Relaxed structures: CdTe

In CdTe, one Te atom in 16 was replaced by Cl or Se. All runs used one cell of 32 atoms, in which the atoms and the lattice relaxed.

Cl substituting for Te in CdTe (F-43m), 1 in 16, relaxed in PBE (GPAW):
{"group": "I-43m", "cell": {"a": 13.219}, "sites": [["Cd", "8c", 0.1272, 0.1272, 0.1272], ["Cd", "24g", 0.1229, 0.3741, 0.3741], ["Cl", "2a", 0, 0, 0], ["Te", "6b", 0, 0, 0.5], ["Te", "24g", 0.0023, 0.2486, 0.7514]]}

Se substituting for Te in CdTe (F-43m), 1 in 16, relaxed in PBE (GPAW):
{"group": "I-43m", "cell": {"a": 13.138}, "sites": [["Cd", "8c", 0.1193, 0.1193, 0.1193], ["Cd", "24g", 0.1248, 0.3741, 0.3741], ["Se", "2a", 0, 0, 0], ["Te", "6b", 0, 0, 0.5], ["Te", "24g", 0.0002, 0.2482, 0.2482]]}
